CaRhNiSi2 (I-4m2)

The starting structure is a calculated one, made by putting other elements into a structure from the Materials Project or the Crystallography Open Database and relaxing it with the learned potential PET-OMat.

We optimised the atoms and lattice with plane-wave r2SCAN in our DFT code, keeping the symmetry. We then ran the hybrid HSE06 (our DFT code) on the result. For comparison we relaxed it with PBEsol (our DFT code) and the machine-learned potential MACE-MPA-0.

Computing times, on virtual CPUs of a shared AMD EPYC server
Method | k-points | One run
r2SCAN (our DFT code) | 11×11×11 | 64 s on 1 CPU
r2SCAN (VASP) | 11×11×11 | not given
PBEsol (our DFT code) | 11×11×11 | 40 s on 1 CPU
MS-B86bl (VASP) | 11×11×11 | not given
r2SCAN+rVV10 (our DFT code) | 11×11×11 | 39 s on 1 CPU
HSE06 (our DFT code) | 10×10×10 | 51 s on 8 CPUs
MACE-MPA-0 | n/a | under 1 s on 1 CPU
One run is the wall time to compute the 5-atom cell from scratch, at fixed geometry with those k-points, plus any analysis of its bands, orbitals and charges, which differs between methods.

The properties listed below are for a state with no moment on Ni. HSE06 tends to make a metal's bands too wide and its moments too large, so a GGA is often nearer to measurement. The density of states is a broadened average over interpolated bands, and can be 20% or more from the value at the Fermi level itself.

Tetragonal, I-4m2 (No. 119), with a = 3.984 Å, c = 9.978 Å
Si 4e (0, 0, 0.375)
Ca 2a (0, 0, 0)
Ni 2c (0, 1/2, 1/4)
Rh 2d (1/2, 0, 1/4)

At 0 K, PBEsol finds no imaginary vibration at the zone centre.

Property | r2SCAN | HSE06 | PBEsol | MACE-MPA-0
Formation energy (eV/atom) | −0.816 | n/a | −0.825 | −0.787
Volume per atom (Å³) | 15.84 | n/a | 15.57 | 16.18
Bulk modulus (GPa) | n/a | n/a | 124 | 94
Density of states at E_F (states/eV per atom) | 0.54 | 0.43 | 0.56 | n/a
Shear modulus (GPa) | n/a | n/a | 63 | 49
Debye temperature from elasticity (K) | n/a | n/a | 449 | 398
Highest phonon at Γ (cm⁻¹) | n/a | n/a | 394 | 310

It has no band gap in r2SCAN. It has none in HSE06 either.